Relaxed structures: LiAl

In LiAl, every Al atom was replaced by Ga or Cd. Each began in the structure of LiAl, and the atoms and the lattice relaxed within its symmetry.

LiAl (Fd-3m), relaxed in PBEsol (GPAW):
{"group": "Fd-3m", "origin": 2, "cell": {"a": 6.34}, "sites": [["Al", "8b", 0.125, 0.125, 0.625], ["Li", "8a", 0.125, 0.125, 0.125]]}

LiGa (Fd-3m), relaxed in LDA (SIESTA):
{"group": "Fd-3m", "origin": 2, "cell": {"a": 6.077}, "sites": [["Ga", "8b", 0.125, 0.125, 0.625], ["Li", "8a", 0.125, 0.125, 0.125]]}

LiCd (Fd-3m), relaxed in PBEsol (GPAW):
{"group": "Fd-3m", "origin": 2, "cell": {"a": 6.595}, "sites": [["Cd", "8b", 0.125, 0.125, 0.625], ["Li", "8a", 0.125, 0.125, 0.125]]}

LiCd (Fd-3m), relaxed in r2SCAN (VASP):
{"group": "Fd-3m", "origin": 2, "cell": {"a": 6.67}, "sites": [["Cd", "8b", 0.125, 0.125, 0.625], ["Li", "8a", 0.125, 0.125, 0.125]]}

LiCd (Fd-3m), relaxed in LDA (SIESTA):
{"group": "Fd-3m", "origin": 2, "cell": {"a": 6.446}, "sites": [["Cd", "8b", 0.125, 0.125, 0.625], ["Li", "8a", 0.125, 0.125, 0.125]]}

LiGa (Fd-3m), held on the lattice of LiAl, relaxed in PBEsol (GPAW):
{"group": "Fd-3m", "origin": 2, "cell": {"a": 6.34}, "sites": [["Ga", "8b", 0.125, 0.125, 0.625], ["Li", "8a", 0.125, 0.125, 0.125]]}

LiGa (Fd-3m), held on the lattice of LiAl, relaxed in r2SCAN (VASP):
{"group": "Fd-3m", "origin": 2, "cell": {"a": 6.328}, "sites": [["Ga", "8b", 0.125, 0.125, 0.625], ["Li", "8a", 0.125, 0.125, 0.125]]}

LiGa (Fd-3m), held on the lattice of LiAl, relaxed in LDA (SIESTA):
{"group": "Fd-3m", "origin": 2, "cell": {"a": 6.259}, "sites": [["Ga", "8b", 0.125, 0.125, 0.625], ["Li", "8a", 0.125, 0.125, 0.125]]}
